Relaxed structures from a DFT study of C on O's site in HfO2 (P21/c)

They can include metastable forms and reference structures, such as a clean host or a free molecule. Learned potentials proposed many of the starting structures, and made any amorphous part.

A periodic cell (CHf24O47, net moment 2 μB), relaxed in HSE06:
72
Lattice="5.9776 -5.1817 -5.2301 5.9776 5.1817 -5.2301 3.3847 0 10.4407" pbc="T T T"
O 8.472 0.853 -7.038
Hf 10.205 -0.211 -6.765
Hf 7.292 -2.795 -6.311
Hf 7.311 2.369 -6.326
O 9.027 -1.729 -6.041
O 10.8 1.271 -5.345
O 6.222 -1.258 -5.117
O 11.341 -1.241 -5.136
O 6.228 3.925 -5.125
O 8.04 -3.456 -4.395
O 8.025 1.74 -4.419
Hf 9.768 -2.376 -4.151
Hf 9.759 2.794 -4.144
Hf 6.867 0.217 -3.707
Hf 11.99 0.218 -3.725
O 8.591 -0.86 -3.439
O 5.298 -3.83 -2.739
O 10.404 1.311 -2.733
O 5.299 1.354 -2.735
O 5.757 -1.295 -2.519
O 10.899 -1.35 -2.521
O 5.804 3.857 -2.513
O 7.596 0.849 -1.806
O 12.717 0.822 -1.812
O 2.476 0.871 -1.802
C 7.606 -4.344 -1.607
Hf 14.453 -0.217 -1.555
Hf 4.194 -0.179 -1.533
Hf 9.324 -0.228 -1.541
Hf 6.323 -2.71 -1.072
Hf 6.455 2.387 -1.1
O 3.057 -1.736 -0.832
O 8.136 -1.732 -0.827
O 8.221 3.399 -0.845
O 9.989 1.234 -0.121
O 4.873 1.287 -0.129
O 10.464 -1.273 0.091
O 5.306 -1.195 0.12
O 12.297 1.712 0.794
O 7.173 1.751 0.807
O 7.107 -3.38 0.859
Hf 8.875 -2.385 1.06
Hf 8.912 2.797 1.069
Hf 0.902 0.187 1.502
Hf 6.023 0.228 1.512
Hf 11.117 0.198 1.509
O 2.634 -0.867 1.787
O 12.85 -0.868 1.783
O 7.757 -0.83 1.772
O 7.748 4.334 1.761
O 9.538 -3.846 2.481
O 4.452 1.317 2.489
O 9.556 1.332 2.484
O 4.989 -1.392 2.683
O 10.039 -1.343 2.708
O 10.041 3.843 2.707
O 6.739 0.845 3.425
Hf 3.477 -0.291 3.693
Hf 8.469 -0.217 3.681
Hf 5.593 -2.847 4.125
Hf 5.576 2.373 4.13
O 7.314 -1.754 4.386
O 7.31 3.437 4.386
O 9.123 -3.933 5.092
O 4.021 1.232 5.107
O 9.118 1.25 5.091
O 4.536 -1.287 5.338
O 6.314 1.734 6.028
Hf 8.027 -2.373 6.292
Hf 8.036 2.803 6.288
Hf 5.136 0.218 6.738
O 6.857 -0.853 7.006

A periodic cell (CHf24O47, charge -1, net moment 1 μB), relaxed in HSE06:
72
Lattice="5.9776 -5.1817 -5.2301 5.9776 5.1817 -5.2301 3.3847 0 10.4407" pbc="T T T"
O 8.462 0.847 -7.035
Hf 10.225 -0.191 -6.783
Hf 7.31 -2.789 -6.324
Hf 7.314 2.384 -6.32
O 9.04 -1.715 -6.055
O 10.818 1.269 -5.343
O 6.234 -1.247 -5.133
O 11.354 -1.237 -5.14
O 6.221 3.917 -5.137
O 8.061 -3.428 -4.428
O 8.037 1.743 -4.418
Hf 9.788 -2.357 -4.163
Hf 9.787 2.807 -4.153
Hf 6.876 0.215 -3.714
Hf 12.015 0.24 -3.734
O 8.605 -0.852 -3.445
O 5.193 -3.826 -2.765
O 5.311 1.344 -2.744
O 10.409 1.319 -2.734
O 5.784 -1.315 -2.534
O 10.914 -1.336 -2.527
O 5.791 3.841 -2.521
O 7.598 0.837 -1.803
O 12.715 0.822 -1.795
O 2.497 0.873 -1.81
C 7.539 -4.408 -1.655
Hf 4.221 -0.197 -1.542
Hf 9.339 -0.221 -1.545
Hf 14.467 -0.207 -1.543
Hf 6.391 -2.776 -1.085
Hf 6.458 2.388 -1.107
O 8.23 3.369 -0.864
O 3.067 -1.741 -0.849
O 8.168 -1.743 -0.834
O 9.985 1.246 -0.128
O 4.876 1.29 -0.137
O 10.478 -1.253 0.086
O 5.316 -1.186 0.102
O 12.281 1.739 0.785
O 7.165 1.768 0.812
O 7.069 -3.287 0.955
Hf 8.877 -2.375 1.062
Hf 8.915 2.807 1.06
Hf 6.013 0.226 1.511
Hf 11.125 0.216 1.505
Hf 0.953 0.244 1.551
O 2.668 -0.86 1.746
O 12.842 -0.865 1.769
O 7.781 -0.784 1.753
O 7.767 4.359 1.752
O 9.551 -3.839 2.477
O 4.451 1.337 2.486
O 9.559 1.35 2.481
O 4.998 -1.374 2.677
O 10.039 -1.337 2.699
O 10.05 3.855 2.705
O 6.745 0.857 3.421
Hf 3.392 -0.231 3.695
Hf 8.475 -0.206 3.674
Hf 5.585 -2.819 4.109
Hf 5.581 2.381 4.129
O 7.316 -1.741 4.365
O 7.311 3.448 4.379
O 9.129 -3.906 5.079
O 4.044 1.26 5.118
O 9.123 1.252 5.089
O 4.524 -1.268 5.337
O 6.334 1.737 6.022
Hf 8.035 -2.373 6.283
Hf 8.055 2.819 6.284
Hf 5.147 0.226 6.729
O 6.87 -0.847 6.996

A periodic cell (CHf24O47, charge -2), relaxed in HSE06:
72
Lattice="5.9776 -5.1817 -5.2301 5.9776 5.1817 -5.2301 3.3847 0 10.4407" pbc="T T T"
O 8.467 0.847 -7.027
Hf 10.255 -0.183 -6.782
Hf 7.32 -2.805 -6.328
Hf 7.315 2.391 -6.313
O 9.045 -1.703 -6.061
O 10.805 1.27 -5.325
O 6.238 -1.245 -5.141
O 11.356 -1.247 -5.138
O 6.209 3.914 -5.146
O 8.07 -3.436 -4.472
O 8.037 1.749 -4.412
Hf 9.778 -2.363 -4.17
Hf 9.801 2.813 -4.151
Hf 6.876 0.212 -3.714
Hf 12.017 0.244 -3.742
O 8.602 -0.861 -3.438
O 5.147 -3.823 -2.781
O 5.311 1.32 -2.753
O 10.409 1.325 -2.732
O 5.793 -1.326 -2.543
O 10.912 -1.332 -2.527
O 5.758 3.788 -2.54
O 7.6 0.836 -1.81
O 12.711 0.83 -1.798
O 2.512 0.872 -1.825
C 7.5 -4.427 -1.664
Hf 4.235 -0.212 -1.55
Hf 9.346 -0.22 -1.541
Hf 14.47 -0.199 -1.534
Hf 6.432 -2.824 -1.096
Hf 6.461 2.381 -1.108
O 8.248 3.322 -0.856
O 3.064 -1.738 -0.846
O 8.168 -1.686 -0.788
O 9.986 1.241 -0.122
O 4.877 1.289 -0.146
O 5.309 -1.175 0.107
O 10.499 -1.249 0.09
O 7.163 1.761 0.819
O 12.272 1.75 0.782
O 7.084 -3.29 0.954
Hf 8.889 -2.361 1.065
Hf 8.915 2.806 1.062
Hf 6.003 0.22 1.52
Hf 11.139 0.221 1.512
Hf 0.962 0.258 1.64
O 2.669 -0.857 1.746
O 7.769 4.363 1.746
O 12.843 -0.863 1.764
O 7.778 -0.784 1.771
O 9.557 -3.843 2.474
O 4.467 1.346 2.478
O 9.563 1.35 2.486
O 5.001 -1.371 2.675
O 10.043 -1.336 2.696
O 10.051 3.859 2.71
O 6.754 0.861 3.428
Hf 3.314 -0.191 3.683
Hf 8.479 -0.206 3.676
Hf 5.571 -2.802 4.106
Hf 5.58 2.379 4.125
O 7.309 -1.732 4.363
O 7.305 3.454 4.372
O 9.111 -3.887 5.063
O 4.043 1.277 5.121
O 9.126 1.251 5.089
O 4.516 -1.264 5.348
O 6.335 1.73 6.015
Hf 8.04 -2.376 6.275
Hf 8.057 2.816 6.278
Hf 5.149 0.223 6.725
O 6.87 -0.853 6.991

A periodic cell (CHf24O47), relaxed in HSE06:
72
Lattice="5.9776 -5.1817 -5.2301 5.9776 5.1817 -5.2301 3.3847 0 10.4407" pbc="T T T"
O 8.454 0.834 -7.041
Hf 10.147 -0.235 -6.702
Hf 7.296 2.362 -6.329
O 8.976 -1.779 -5.929
O 10.868 1.254 -5.369
O 6.241 -1.292 -5.106
O 11.313 -1.258 -5.084
O 6.178 3.854 -5.139
O 8.066 1.682 -4.489
Hf 9.764 2.805 -4.174
O 8.082 -3.529 -3.987
Hf 9.797 -2.368 -4.034
Hf 6.882 0.231 -3.709
Hf 12.005 0.241 -3.746
O 8.6 -0.836 -3.401
O 10.459 1.356 -2.765
O 5.207 -3.886 -2.732
O 5.302 1.344 -2.727
O 5.767 -1.304 -2.52
O 10.894 -1.32 -2.473
O 5.766 3.869 -2.466
C 7.97 -3.731 -2.436
O 7.659 0.983 -1.885
O 12.794 0.968 -1.907
O 2.474 0.88 -1.747
Hf 14.432 -0.224 -1.558
Hf 4.205 -0.199 -1.507
Hf 9.323 -0.184 -1.528
Hf 6.473 -2.777 -1.194
Hf 6.448 2.388 -1.081
O 3.033 -1.731 -0.833
O 8.097 3.621 -0.772
O 8.051 -1.49 -0.677
O 10.006 1.284 -0.157
O 4.887 1.281 -0.128
O 10.462 -1.261 0.11
O 5.322 -1.233 0.105
O 7.307 -3.632 0.553
O 7.261 1.667 0.727
O 12.332 1.669 0.751
Hf 8.904 -2.382 1.02
Hf 8.92 2.838 1.051
Hf 0.755 0.122 1.53
Hf 6.076 0.193 1.483
Hf 11.134 0.213 1.494
O 2.531 -0.972 1.787
O 7.694 -0.998 1.891
O 12.81 -0.935 1.854
O 7.684 4.25 1.851
O 4.641 1.329 2.443
O 9.55 -3.85 2.459
O 9.571 1.327 2.454
O 10.052 -1.356 2.711
O 4.905 -1.302 2.707
O 10.02 3.857 2.714
O 6.849 0.908 3.385
Hf 3.317 -0.14 3.558
Hf 8.48 -0.231 3.698
Hf 5.574 -2.772 4.111
Hf 10.646 -2.769 4.079
Hf 5.601 2.352 4.114
O 7.288 -1.69 4.468
O 7.245 3.519 4.457
O 9.203 -3.942 5.102
O 9.12 1.231 5.101
O 4.041 1.26 5.067
O 4.523 -1.276 5.357
O 6.331 1.678 6.009
Hf 8.02 -2.363 6.322
Hf 8.003 2.774 6.303
Hf 5.127 0.199 6.733
O 6.839 -0.879 7.052

A periodic cell (CHf24O47, charge +4), relaxed in DD-RSH-CAM:
72
Lattice="5.9776 -5.1817 -5.2301 5.9776 5.1817 -5.2301 3.3847 0 10.4407" pbc="T T T"
O 8.45 0.845 -7.046
Hf 10.109 -0.275 -6.745
Hf 7.301 2.369 -6.326
O 8.995 -1.833 -5.937
O 10.718 1.263 -5.286
O 11.371 -1.221 -5.17
O 6.271 -1.282 -5.117
O 6.152 3.893 -5.13
O 7.94 1.826 -4.348
Hf 9.938 -2.278 -4.124
Hf 9.656 2.832 -4.098
Hf 6.895 0.186 -3.715
Hf 12.041 0.237 -3.726
O 8.749 -0.674 -3.559
O 8.027 -3.279 -3.544
O 5.319 1.32 -2.714
O 10.457 1.364 -2.708
O 5.393 -3.924 -2.612
O 5.733 -1.338 -2.504
O 10.984 -1.293 -2.548
O 5.772 3.838 -2.52
C 8.153 -3.399 -2.27
O 12.816 0.969 -1.925
Hf 9.43 -0.089 -1.653
O 7.593 0.725 -1.742
O 2.447 0.881 -1.744
O 8.248 -2.323 -1.573
Hf 14.435 -0.23 -1.551
Hf 4.164 -0.149 -1.535
Hf 6.466 2.343 -1.102
Hf 6.075 -2.738 -0.998
O 3.042 -1.724 -0.77
O 8.15 3.512 -0.842
O 4.867 1.287 -0.087
O 10.057 1.277 -0.144
O 10.233 -1.286 -0.001
O 5.304 -1.243 0.117
O 7.201 -3.486 0.55
O 12.396 1.644 0.755
O 7.19 1.739 0.77
Hf 8.915 -2.48 1.1
Hf 8.905 2.799 1.069
Hf 0.763 0.022 1.511
Hf 6.041 0.233 1.515
Hf 11.116 0.211 1.475
O 7.707 -0.941 1.693
O 7.75 4.325 1.8
O 12.784 -0.95 1.853
O 2.568 -0.758 1.861
O 9.569 1.318 2.446
O 9.543 -3.837 2.485
O 4.491 1.371 2.522
O 4.907 -1.318 2.726
O 10.014 -1.341 2.657
O 10.017 3.842 2.728
O 6.776 0.876 3.37
Hf 3.464 -0.263 3.733
Hf 8.471 -0.183 3.657
Hf 10.63 -2.716 4.019
Hf 5.643 -2.788 4.147
Hf 5.583 2.372 4.134
O 7.346 -1.696 4.446
O 7.235 3.508 4.445
O 4.003 1.217 5.121
O 9.116 1.231 5.078
O 9.331 -3.922 5.164
O 4.513 -1.278 5.336
O 6.283 1.696 6.007
Hf 8.056 -2.357 6.301
Hf 7.991 2.736 6.293
Hf 5.14 0.171 6.76
O 6.841 -0.884 7.05

A periodic cell (CHf24O47, charge +3, net moment 1 μB), relaxed in DD-RSH-CAM:
72
Lattice="5.9776 -5.1817 -5.2301 5.9776 5.1817 -5.2301 3.3847 0 10.4407" pbc="T T T"
O 8.434 0.834 -7.031
Hf 10.101 -0.276 -6.728
Hf 7.304 2.375 -6.322
O 8.978 -1.839 -5.928
O 10.734 1.25 -5.306
O 11.347 -1.239 -5.153
O 6.262 -1.27 -5.136
O 6.168 3.92 -5.114
O 7.964 1.818 -4.362
Hf 9.888 -2.32 -4.089
Hf 9.688 2.836 -4.119
Hf 6.893 0.196 -3.715
Hf 12.018 0.225 -3.728
O 8.025 -3.29 -3.486
O 8.721 -0.7 -3.534
O 5.307 -3.908 -2.657
O 5.321 1.34 -2.721
O 10.439 1.347 -2.716
O 5.738 -1.331 -2.524
O 10.962 -1.315 -2.539
O 5.777 3.868 -2.504
C 8.083 -3.454 -2.118
O 12.794 0.936 -1.9
O 7.589 0.751 -1.75
O 2.451 0.882 -1.752
Hf 14.442 -0.225 -1.558
Hf 9.399 -0.132 -1.636
Hf 4.18 -0.16 -1.536
O 8.268 -2.265 -1.396
Hf 6.142 -2.772 -1.067
Hf 6.461 2.364 -1.097
O 3.043 -1.717 -0.781
O 8.146 3.535 -0.838
O 10.037 1.274 -0.152
O 4.862 1.283 -0.101
O 10.292 -1.268 0.02
O 5.327 -1.243 0.097
O 7.176 -3.503 0.606
O 7.197 1.741 0.761
O 12.375 1.655 0.754
Hf 8.895 -2.48 1.033
Hf 8.909 2.809 1.059
Hf 0.773 0.084 1.534
Hf 6.051 0.226 1.492
Hf 11.11 0.209 1.474
O 7.73 -0.929 1.675
O 7.739 4.314 1.806
O 12.781 -0.951 1.857
O 2.567 -0.761 1.853
O 9.569 1.326 2.443
O 9.536 -3.833 2.454
O 4.551 1.35 2.499
O 10.016 -1.344 2.647
O 4.914 -1.328 2.711
O 10.023 3.848 2.721
O 6.801 0.871 3.367
Hf 8.479 -0.19 3.647
Hf 3.461 -0.237 3.706
Hf 10.627 -2.716 4.003
Hf 5.626 -2.799 4.135
Hf 5.603 2.362 4.122
O 7.341 -1.71 4.421
O 7.256 3.502 4.437
O 9.327 -3.911 5.146
O 4.039 1.217 5.112
O 9.123 1.241 5.075
O 4.518 -1.275 5.331
O 6.308 1.697 6.004
Hf 8.048 -2.355 6.289
Hf 8.004 2.759 6.293
Hf 5.149 0.182 6.75
O 6.846 -0.88 7.04

A periodic cell (CHf24O47, charge +2), relaxed in DD-RSH-CAM:
72
Lattice="5.9776 -5.1817 -5.2301 5.9776 5.1817 -5.2301 3.3847 0 10.4407" pbc="T T T"
O 8.555 0.911 -7.075
Hf 10.245 -0.206 -6.747
Hf 7.321 -2.794 -6.336
Hf 7.345 2.356 -6.306
O 9.015 -1.705 -6.021
O 10.764 1.303 -5.305
O 6.217 3.915 -5.159
O 6.214 -1.265 -5.116
O 11.274 -1.301 -5.118
O 8.044 -3.497 -4.398
O 8.037 1.731 -4.429
Hf 9.719 -2.347 -4.139
Hf 9.76 2.799 -4.129
Hf 6.867 0.221 -3.707
Hf 11.985 0.191 -3.743
O 8.565 -0.858 -3.402
O 5.496 -3.883 -2.738
O 5.288 1.316 -2.73
O 10.433 1.335 -2.722
O 5.758 -1.346 -2.502
O 10.882 -1.311 -2.517
O 5.802 3.824 -2.547
O 2.51 0.887 -1.85
O 12.757 0.889 -1.891
O 7.647 0.991 -1.843
Hf 14.447 -0.207 -1.592
Hf 4.198 -0.247 -1.549
Hf 9.318 -0.197 -1.536
C 7.299 -4.985 -1.062
Hf 6.308 2.336 -1.122
Hf 6.398 -2.823 -1.035
O 8.165 -1.77 -0.857
O 7.77 4.204 -0.796
O 3.013 -1.665 -0.733
O 4.89 1.23 -0.141
O 9.984 1.285 -0.118
O 5.379 -1.289 0.092
O 10.474 -1.241 0.091
O 12.343 1.677 0.741
O 7.253 1.778 0.665
O 7.239 -3.499 0.766
Hf 8.938 -2.372 1.048
Hf 8.967 2.749 1.187
Hf 0.881 0.135 1.382
Hf 6.089 0.233 1.46
Hf 11.173 0.195 1.514
O 7.762 -0.859 1.765
O 12.862 -0.889 1.822
O 7.71 4.237 1.824
O 2.596 -0.849 1.91
O 9.578 -3.854 2.441
O 4.476 1.346 2.456
O 9.599 1.325 2.502
O 4.993 -1.33 2.681
O 10.04 -1.333 2.714
O 10.054 3.836 2.703
O 6.792 0.923 3.321
Hf 3.582 -0.136 3.63
Hf 8.472 -0.224 3.688
Hf 5.61 -2.844 4.118
Hf 5.621 2.427 4.106
O 7.275 -1.685 4.433
O 7.296 3.501 4.435
O 9.142 -3.932 5.054
O 9.14 1.25 5.089
O 4.078 1.279 5.067
O 4.352 -1.29 5.268
O 6.35 1.694 5.976
Hf 8.064 -2.38 6.287
Hf 8.027 2.789 6.28
Hf 5.163 0.217 6.733
O 6.825 -0.932 7.038

A periodic cell (CHf24O47, charge +1, net moment 1 μB), relaxed in DD-RSH-CAM:
72
Lattice="5.9776 -5.1817 -5.2301 5.9776 5.1817 -5.2301 3.3847 0 10.4407" pbc="T T T"
O 8.522 0.88 -7.055
Hf 10.25 -0.2 -6.761
Hf 7.321 -2.801 -6.318
Hf 7.345 2.361 -6.296
O 9.02 -1.718 -6.026
O 10.779 1.28 -5.311
O 6.218 -1.26 -5.116
O 11.281 -1.282 -5.12
O 6.227 3.919 -5.132
O 8.033 -3.471 -4.373
O 8.041 1.732 -4.418
Hf 9.732 -2.346 -4.143
Hf 9.789 2.792 -4.145
Hf 6.871 0.213 -3.703
Hf 12.015 0.199 -3.741
O 8.579 -0.852 -3.403
O 5.395 -3.864 -2.752
O 5.296 1.297 -2.731
O 10.437 1.328 -2.722
O 5.738 3.774 -2.567
O 5.778 -1.357 -2.507
O 10.893 -1.318 -2.518
O 12.737 0.843 -1.834
O 2.509 0.87 -1.829
O 7.644 0.965 -1.821
Hf 14.459 -0.203 -1.558
Hf 4.223 -0.252 -1.545
Hf 9.328 -0.203 -1.534
C 7.3 -4.973 -1.296
Hf 6.341 2.366 -1.124
Hf 6.43 -2.869 -1.029
O 8.192 -1.806 -0.864
O 7.754 4.13 -0.894
O 3.047 -1.713 -0.78
O 4.896 1.245 -0.136
O 9.969 1.29 -0.121
O 5.382 -1.268 0.088
O 10.476 -1.234 0.091
O 7.24 1.802 0.694
O 12.31 1.712 0.764
O 7.15 -3.369 0.889
Hf 8.919 -2.373 1.066
Hf 8.961 2.772 1.174
Hf 0.912 0.136 1.476
Hf 6.078 0.233 1.464
Hf 11.162 0.202 1.519
O 7.791 -0.799 1.744
O 2.658 -0.853 1.819
O 12.845 -0.878 1.793
O 7.746 4.288 1.806
O 9.574 -3.853 2.46
O 4.468 1.348 2.467
O 9.588 1.345 2.504
O 4.999 -1.34 2.681
O 10.034 -1.338 2.72
O 10.06 3.84 2.713
O 6.77 0.904 3.347
Hf 3.547 -0.149 3.63
Hf 8.471 -0.215 3.686
Hf 5.609 -2.841 4.113
Hf 5.609 2.422 4.117
O 7.292 -1.707 4.403
O 7.316 3.466 4.412
O 9.137 -3.927 5.074
O 9.137 1.246 5.096
O 4.056 1.274 5.08
O 4.366 -1.286 5.275
O 6.33 1.705 5.992
Hf 8.065 -2.387 6.293
Hf 8.029 2.785 6.281
Hf 5.161 0.217 6.745
O 6.844 -0.905 7.021

A periodic cell (CHf24O47, net moment 2 μB), relaxed in DD-RSH-CAM:
72
Lattice="5.9776 -5.1817 -5.2301 5.9776 5.1817 -5.2301 3.3847 0 10.4407" pbc="T T T"
O 8.481 0.864 -7.053
Hf 10.205 -0.207 -6.767
Hf 7.296 -2.791 -6.311
Hf 7.314 2.369 -6.328
O 9.021 -1.716 -6.027
O 10.809 1.277 -5.349
O 6.212 -1.262 -5.112
O 11.331 -1.242 -5.133
O 6.218 3.922 -5.122
O 8.049 -3.472 -4.413
O 8.031 1.725 -4.436
Hf 9.765 -2.379 -4.151
Hf 9.752 2.79 -4.147
Hf 6.87 0.214 -3.707
Hf 11.992 0.218 -3.727
O 8.581 -0.874 -3.424
O 5.309 -3.832 -2.746
O 10.414 1.309 -2.736
O 5.308 1.351 -2.739
O 5.745 -1.29 -2.512
O 10.888 -1.349 -2.518
O 5.796 3.86 -2.513
O 12.725 0.832 -1.826
O 2.482 0.884 -1.817
O 7.605 0.863 -1.823
C 7.618 -4.321 -1.617
Hf 14.45 -0.218 -1.559
Hf 4.188 -0.175 -1.534
Hf 9.321 -0.226 -1.542
Hf 6.323 -2.699 -1.067
Hf 6.459 2.391 -1.102
O 3.047 -1.724 -0.819
O 8.124 -1.706 -0.802
O 8.217 3.406 -0.831
O 10.001 1.234 -0.125
O 4.883 1.291 -0.135
O 10.454 -1.276 0.095
O 5.293 -1.194 0.125
O 7.182 1.737 0.79
O 12.306 1.699 0.78
O 7.111 -3.384 0.853
Hf 8.872 -2.386 1.062
Hf 8.909 2.794 1.069
Hf 0.905 0.182 1.497
Hf 6.026 0.228 1.511
Hf 11.121 0.195 1.51
O 2.629 -0.883 1.799
O 12.843 -0.88 1.797
O 7.748 -0.841 1.79
O 7.739 4.321 1.774
O 9.547 -3.848 2.477
O 4.464 1.313 2.485
O 9.566 1.328 2.48
O 4.979 -1.391 2.688
O 10.03 -1.339 2.714
O 10.031 3.844 2.709
O 6.748 0.857 3.412
Hf 3.477 -0.294 3.693
Hf 8.466 -0.216 3.683
Hf 5.599 -2.848 4.126
Hf 5.578 2.376 4.131
O 7.307 -1.744 4.401
O 7.302 3.449 4.401
O 9.135 -3.934 5.087
O 4.033 1.231 5.104
O 9.128 1.253 5.088
O 4.527 -1.29 5.339
O 6.321 1.722 6.014
Hf 8.024 -2.375 6.295
Hf 8.031 2.8 6.288
Hf 5.139 0.216 6.738
O 6.848 -0.864 7.02

A periodic cell (CHf24O47, charge -1, net moment 1 μB), relaxed in DD-RSH-CAM:
72
Lattice="5.9776 -5.1817 -5.2301 5.9776 5.1817 -5.2301 3.3847 0 10.4407" pbc="T T T"
O 8.468 0.857 -7.048
Hf 10.22 -0.188 -6.785
Hf 7.314 -2.786 -6.323
Hf 7.318 2.385 -6.321
O 9.034 -1.704 -6.043
O 10.828 1.273 -5.347
O 6.224 -1.249 -5.129
O 11.344 -1.237 -5.137
O 6.208 3.91 -5.139
O 8.068 -3.439 -4.442
O 8.043 1.732 -4.432
Hf 9.784 -2.359 -4.164
Hf 9.782 2.804 -4.155
Hf 6.88 0.213 -3.713
Hf 12.017 0.238 -3.731
O 8.599 -0.862 -3.433
O 5.205 -3.828 -2.768
O 5.321 1.343 -2.747
O 10.418 1.318 -2.738
O 5.772 -1.309 -2.53
O 10.903 -1.336 -2.523
O 5.782 3.843 -2.518
O 7.605 0.849 -1.816
O 12.721 0.831 -1.807
O 2.502 0.883 -1.823
C 7.548 -4.393 -1.664
Hf 4.216 -0.193 -1.542
Hf 9.335 -0.217 -1.546
Hf 14.463 -0.206 -1.545
Hf 6.39 -2.759 -1.079
Hf 6.462 2.392 -1.106
O 8.226 3.377 -0.85
O 3.059 -1.732 -0.837
O 8.161 -1.726 -0.818
O 9.995 1.247 -0.131
O 4.886 1.294 -0.14
O 10.469 -1.254 0.089
O 5.302 -1.183 0.108
O 12.288 1.728 0.774
O 7.171 1.757 0.8
O 7.074 -3.296 0.944
Hf 8.874 -2.376 1.062
Hf 8.911 2.803 1.06
Hf 0.956 0.237 1.54
Hf 6.017 0.223 1.512
Hf 11.129 0.213 1.505
O 2.663 -0.872 1.759
O 12.836 -0.875 1.78
O 7.774 -0.794 1.767
O 7.76 4.348 1.763
O 9.56 -3.841 2.473
O 4.462 1.335 2.483
O 9.568 1.347 2.477
O 4.993 -1.378 2.678
O 10.03 -1.335 2.703
O 10.04 3.856 2.708
O 6.752 0.867 3.409
Hf 3.401 -0.238 3.696
Hf 8.471 -0.203 3.674
Hf 5.589 -2.818 4.11
Hf 5.584 2.383 4.131
O 7.31 -1.731 4.379
O 7.304 3.458 4.391
O 9.136 -3.903 5.072
O 4.055 1.26 5.116
O 9.133 1.253 5.086
O 4.517 -1.273 5.344
O 6.34 1.726 6.01
Hf 8.031 -2.376 6.284
Hf 8.051 2.816 6.283
Hf 5.151 0.224 6.73
O 6.863 -0.856 7.009

A periodic cell (CHf24O47, charge -2), relaxed in DD-RSH-CAM:
72
Lattice="5.9776 -5.1817 -5.2301 5.9776 5.1817 -5.2301 3.3847 0 10.4407" pbc="T T T"
O 8.474 0.858 -7.042
Hf 10.254 -0.179 -6.783
Hf 7.324 -2.8 -6.327
Hf 7.317 2.392 -6.314
O 9.038 -1.691 -6.047
O 10.812 1.276 -5.327
O 6.227 -1.247 -5.136
O 11.345 -1.248 -5.133
O 6.199 3.909 -5.145
O 8.078 -3.449 -4.489
O 8.043 1.736 -4.427
Hf 9.773 -2.367 -4.17
Hf 9.796 2.81 -4.153
Hf 6.879 0.208 -3.714
Hf 12.021 0.242 -3.744
O 8.595 -0.872 -3.425
O 5.155 -3.825 -2.787
O 5.32 1.317 -2.757
O 10.419 1.323 -2.735
O 5.781 -1.321 -2.538
O 10.901 -1.33 -2.522
O 5.747 3.789 -2.537
O 7.606 0.85 -1.826
O 12.717 0.839 -1.811
O 2.517 0.884 -1.84
C 7.509 -4.412 -1.671
Hf 4.23 -0.207 -1.548
Hf 9.341 -0.216 -1.54
Hf 14.466 -0.199 -1.535
Hf 6.435 -2.816 -1.092
Hf 6.464 2.386 -1.106
O 3.056 -1.728 -0.836
O 8.159 -1.667 -0.771
O 8.244 3.329 -0.844
O 4.887 1.293 -0.151
O 9.997 1.243 -0.127
O 10.489 -1.25 0.093
O 5.294 -1.174 0.111
O 7.171 1.748 0.806
O 12.28 1.738 0.769
O 7.088 -3.296 0.946
Hf 8.886 -2.363 1.064
Hf 8.912 2.803 1.061
Hf 6.009 0.216 1.517
Hf 11.142 0.218 1.51
Hf 0.967 0.254 1.636
O 2.666 -0.871 1.76
O 12.835 -0.873 1.777
O 7.772 -0.797 1.787
O 7.761 4.351 1.761
O 9.567 -3.846 2.472
O 4.482 1.343 2.473
O 9.572 1.347 2.481
O 4.994 -1.37 2.677
O 10.034 -1.334 2.699
O 10.041 3.86 2.713
O 6.761 0.872 3.415
Hf 3.316 -0.192 3.686
Hf 8.476 -0.205 3.676
Hf 5.575 -2.802 4.107
Hf 5.582 2.381 4.126
O 7.302 -1.721 4.377
O 7.296 3.464 4.387
O 9.12 -3.885 5.057
O 4.055 1.278 5.12
O 9.136 1.252 5.086
O 4.511 -1.268 5.352
O 6.344 1.72 6.002
Hf 8.036 -2.379 6.277
Hf 8.055 2.815 6.279
Hf 5.151 0.221 6.723
O 6.862 -0.864 7.006

A periodic cell (CHf24O47), relaxed in DD-RSH-CAM:
72
Lattice="5.9776 -5.1817 -5.2301 5.9776 5.1817 -5.2301 3.3847 0 10.4407" pbc="T T T"
O 8.461 0.844 -7.053
Hf 10.144 -0.232 -6.704
Hf 7.3 2.364 -6.328
O 8.97 -1.771 -5.917
O 10.875 1.257 -5.372
O 6.231 -1.293 -5.104
O 11.303 -1.258 -5.082
O 6.167 3.851 -5.138
O 8.071 1.674 -4.5
Hf 9.758 2.802 -4.173
O 8.086 -3.539 -3.99
Hf 9.793 -2.369 -4.029
Hf 6.886 0.229 -3.709
Hf 12.01 0.239 -3.75
O 8.594 -0.841 -3.39
O 10.468 1.353 -2.768
O 5.219 -3.888 -2.735
O 5.31 1.344 -2.732
O 5.755 -1.3 -2.519
O 10.884 -1.318 -2.47
O 5.756 3.87 -2.466
C 7.976 -3.725 -2.439
O 7.662 0.989 -1.895
O 12.8 0.973 -1.92
O 2.479 0.891 -1.758
Hf 14.428 -0.224 -1.56
Hf 4.201 -0.196 -1.508
Hf 9.317 -0.182 -1.528
Hf 6.469 -2.762 -1.191
Hf 6.453 2.392 -1.083
O 3.025 -1.719 -0.818
O 8.096 3.624 -0.763
O 8.046 -1.483 -0.666
O 10.016 1.284 -0.161
O 4.896 1.284 -0.133
O 10.451 -1.263 0.114
O 5.307 -1.229 0.11
O 7.309 -3.633 0.542
O 7.265 1.662 0.715
O 12.339 1.659 0.74
Hf 8.898 -2.383 1.02
Hf 8.916 2.834 1.052
Hf 0.758 0.115 1.528
Hf 6.08 0.194 1.483
Hf 11.14 0.21 1.494
O 2.527 -0.981 1.803
O 7.689 -1.002 1.9
O 12.804 -0.945 1.865
O 7.68 4.244 1.859
O 4.65 1.328 2.439
O 9.56 -3.851 2.456
O 9.582 1.325 2.452
O 10.042 -1.353 2.716
O 4.901 -1.305 2.708
O 10.011 3.858 2.716
O 6.855 0.916 3.373
Hf 3.327 -0.145 3.561
Hf 8.474 -0.228 3.698
Hf 5.581 -2.773 4.112
Hf 10.649 -2.765 4.078
Hf 5.605 2.354 4.112
O 7.283 -1.683 4.478
O 7.239 3.526 4.467
O 9.215 -3.943 5.099
O 9.13 1.231 5.097
O 4.051 1.262 5.066
O 4.518 -1.282 5.364
O 6.336 1.669 5.996
Hf 8.015 -2.365 6.322
Hf 7.998 2.77 6.301
Hf 5.132 0.196 6.733
O 6.833 -0.888 7.064
